Sc2TiN (Immm)

Sc2TiN was derived from Sc2ZrN (Immm) by replacing Zr by Ti.

PBEsol: plane-wave DFT, gave the structure
PET-OMAD-S: machine-learned potential, relaxed for itself

Computing times, on virtual CPUs of a shared AMD EPYC server
Method | k-points | One run
PBEsol | 11×11×11 | 31 s on 1 CPU
r2SCAN | 11×11×11 | 51 s on 1 CPU
HSE03 | 9×9×9 | 40 s on 4 CPUs
HSE06 | 9×9×9 | 38 s on 4 CPUs
PET-OMAD-S | n/a | under 1 s on 1 CPU
PBEsol+DMFT (w2dynamics) | 12×12×12 | not given
One run is the wall time to compute the 4-atom cell from scratch, at fixed geometry with those k-points, plus any analysis of its bands, orbitals and charges, which differs between methods. DMFT's k-points and times are for primitive cells, which can have fewer atoms, and one run covers its bands and all the iterations of its loop.

The plasma energy is the unscreened one, from the bands' slopes on the Fermi surface, which was sampled on a fine grid of its own, and not on the k-mesh. It is not the plasmon's energy, which is shifted by transitions between bands. Among metals that have been measured, Drude fits to optical data mostly come within 10% of such values for simple and noble metals. They are up to about 40% lower for transition metals and their compounds, and lower still for strongly correlated ones. The mean over directions is a root mean square. The product ρλ of resistivity and mean free path follows from the Fermi surface alone, which was sampled on a fine grid of its own, and not on the k-mesh. It assumes one mean free path λ for all electrons, and gives neither ρ nor λ by itself. The smaller it is, the less resistivity a thin film's or wire's surfaces add. As a guide to real films it is rough: among metals that have been measured, fits to resistivity against thickness match it for some, and are larger for most, at times tenfold. The mean over directions is a harmonic one.

data_Sc2TiN
_symmetry_space_group_name_H-M 'Immm'
_symmetry_Int_Tables_number 71
_cell_length_a 3.222
_cell_length_b 4.06
_cell_length_c 10.071
_cell_angle_alpha 90
_cell_angle_beta 90
_cell_angle_gamma 90
loop_
_atom_site_label
_atom_site_fract_x
_atom_site_fract_y
_atom_site_fract_z
N1 0 0.5 0
Sc1 0 0 0.3513
Ti1 0 0 0

Property | Method and value
Formation energy (eV/atom) | PBEsol gives −1.016, PET-OMAD-S gives −1.042
Volume per atom (Å³) | PBEsol gives 16.47, PET-OMAD-S gives 16.44
Drude plasma energy (mean over directions), in eV | PBEsol gives 3.00
Resistivity times mean free path, ρλ (mean over directions), in 10⁻¹⁶ Ω m² | PBEsol gives 14.8

It has no band gap in PBEsol, and the states at the Fermi level are mainly Sc d and Ti d. It has none in HSE03 or HSE06 either. Dynamical mean-field theory (PBEsol+DMFT in w2dynamics; U = 4.6 eV and J = 0.57 eV on Ti d; a static U of 6 eV on N p) describes the paramagnet at 600 K. Such results depend on U and J, and some true Mott insulators stay metals. The paramagnet is a Fermi liquid. It has a mass enhancement of 1.1 and no large unscreened d moment.

At 0 K, PET-OMAD-S finds no imaginary vibration in a supercell of 64 atoms.